Relaxed structures: MoPdGe

In MoPdGe, every Mo atom was replaced by Ti or W. Each began in the structure of MoPdGe, and the atoms and the lattice relaxed within its symmetry.

MoPdGe (P4/nmm), unstable to distortion according to a learned potential, relaxed in rev-vdW-DF2 (CP2K):
{"group": "P4/nmm", "origin": 2, "cell": {"a": 3.804, "c": 6.746}, "sites": [["Ge", "2c", 0.25, 0.25, 0.6916], ["Mo", "2a", 0.25, 0.75, 0], ["Pd", "2c", 0.25, 0.25, 0.3089]]}

TiPdGe (P4/nmm), unstable to distortion according to a learned potential, relaxed in r2SCAN (VASP):
{"group": "P4/nmm", "origin": 2, "cell": {"a": 3.78, "c": 6.694}, "sites": [["Ge", "2c", 0.25, 0.25, 0.7043], ["Pd", "2c", 0.25, 0.25, 0.3235], ["Ti", "2a", 0.25, 0.75, 0]]}

TiPdGe (P4/nmm), unstable to distortion according to a learned potential, relaxed in rev-vdW-DF2 (CP2K):
{"group": "P4/nmm", "origin": 2, "cell": {"a": 3.814, "c": 6.709}, "sites": [["Ge", "2c", 0.25, 0.25, 0.7005], ["Pd", "2c", 0.25, 0.25, 0.3155], ["Ti", "2a", 0.25, 0.75, 0]]}

WPdGe (P4/nmm), unstable to distortion according to a learned potential, relaxed in PBEsol (VASP):
{"group": "P4/nmm", "origin": 2, "cell": {"a": 3.786, "c": 6.618}, "sites": [["Ge", "2c", 0.25, 0.25, 0.6923], ["Pd", "2c", 0.25, 0.25, 0.31], ["W", "2a", 0.25, 0.75, 0]]}

WPdGe (P4/nmm), unstable to distortion according to a learned potential, relaxed in rev-vdW-DF2 (CP2K):
{"group": "P4/nmm", "origin": 2, "cell": {"a": 3.826, "c": 6.722}, "sites": [["Ge", "2c", 0.25, 0.25, 0.6905], ["Pd", "2c", 0.25, 0.25, 0.305], ["W", "2a", 0.25, 0.75, 0]]}

TiPdGe (P4/nmm), held on the lattice of MoPdGe, relaxed in r2SCAN (VASP):
{"group": "P4/nmm", "origin": 2, "cell": {"a": 3.777, "c": 6.681}, "sites": [["Ge", "2c", 0.25, 0.25, 0.7043], ["Pd", "2c", 0.25, 0.25, 0.3237], ["Ti", "2a", 0.25, 0.75, 0]]}

TiPdGe (P4/nmm), held on the lattice of MoPdGe, relaxed in PBEsol (VASP):
{"group": "P4/nmm", "origin": 2, "cell": {"a": 3.753, "c": 6.634}, "sites": [["Ge", "2c", 0.25, 0.25, 0.7016], ["Pd", "2c", 0.25, 0.25, 0.3213], ["Ti", "2a", 0.25, 0.75, 0]]}

TiPdGe (P4/nmm), held on the lattice of MoPdGe, relaxed in rev-vdW-DF2 (CP2K):
{"group": "P4/nmm", "origin": 2, "cell": {"a": 3.804, "c": 6.747}, "sites": [["Ge", "2c", 0.25, 0.25, 0.701], ["Pd", "2c", 0.25, 0.25, 0.3168], ["Ti", "2a", 0.25, 0.75, 0]]}
